Trigonal MgSnCl6 from first principles

MgSnCl6 was built from MgSnF6 (P312) by replacing F by Cl.

How was it computed?
VASP relaxed the cell in HSE06, with PBE PAW potentials (Mg, Cl, Sn_d), a 520 eV cutoff, Gaussian smearing of 0.02 eV, 25% exact exchange screened at 0.2 1/Å, and energies, forces and stresses corrected to twice the k-points along each axis by r2SCAN's change. A copy was also relaxed with r2SCAN (VASP) and the machine-learned potential PET-MAD-S 1.6.

Computing times, on virtual CPUs of a shared Intel Xeon server
Method | k-points | One run
HSE06 (VASP) | 2×2×2 | not given
r2SCAN (VASP) | 5×5×4 | not given
r2SCAN+D3(BJ) (GPAW) | 5×5×4 | 4.5 min on 2 CPUs
MGGAC (VASP) | 5×5×4 | not given
PBE0 (VASP) | 3×3×3 | not given
HSE06+BSE (VASP) | 5×5×5 | not given
PET-MAD-S 1.6 | n/a | under 1 s on 1 CPU
One run is the wall time to compute the 8-atom cell from scratch, at fixed geometry with those k-points, plus any analysis of its bands, orbitals and charges, which differs between methods. Semilocal runs correct the energies, forces and stresses of HSE06 (VASP) for a coarse k-mesh, and a single run's time leaves them out. The time of a method with +BSE in its name includes its semilocal bands and screening, but not the run whose gap it borrows.

The HSE06 k-mesh is coarse, which can put its gap about 0.1 eV off.

Where are the atoms?
The crystal is trigonal (P312). Its primitive cell in JSON:
{"lattice_angstrom": [[6.1708, 0.0, 0.0], [-3.0854, 5.3441, 0.0], [0.0, 0.0, 5.7069]], "species": ["Cl", "Cl", "Cl", "Cl", "Cl", "Cl", "Mg", "Sn"], "fractional": [[0.0054, 0.3411, 0.2549], [0.6589, 0.6644, 0.2549], [0.3356, 0.9946, 0.2549], [0.6589, 0.9946, 0.7451], [0.3356, 0.3411, 0.7451], [0.0054, 0.6644, 0.7451], [0.0, 0.0, 0.0], [0.3333, 0.6667, 0.5]]}

What does the calculation predict?
Property | HSE06 | r2SCAN | PET-MAD-S 1.6
Band gap (eV) | 3.23 | 2.39 | n/a
Formation energy (eV/atom) | −1.264 | −1.431 | −1.448
Volume per atom (Å³) | 23.52 | 23.23 | 23.24
Bulk modulus (GPa) | 33 | 37 | 38
Harmonic-mean electron mass (m_e) | n/a | 0.423 | n/a

In HSE06 the gap is direct; the valence edge is mainly Cl p; the conduction edge is mainly Sn s and Cl p. Excitons were added by the Bethe-Salpeter equation (HSE06+BSE, in VASP), on r2SCAN bands moved rigidly to the gap of HSE06. In tests, such excitons' binding energies lay 10 to 90% above those of published calculations. The ions are held still. In a polar crystal their screening weakens the real binding, at times severalfold if it is well under 1 eV. HSE06's gap is often 1 to 3 eV too narrow in a wide-gap crystal, and about 1 eV in a thin film, which puts the excitons too low by as much, and an index up to 15% too high. In HSE06+BSE, the lowest direct exciton's binding energy is 0.82 eV and the lowest bright exciton's energy is 2.49 eV. The binding energy counts from the smallest direct gap, and that exciton is dark or weak.

What is known of its stability?
At 0 K, PBEsol in the program VASP finds no imaginary vibration at the zone centre.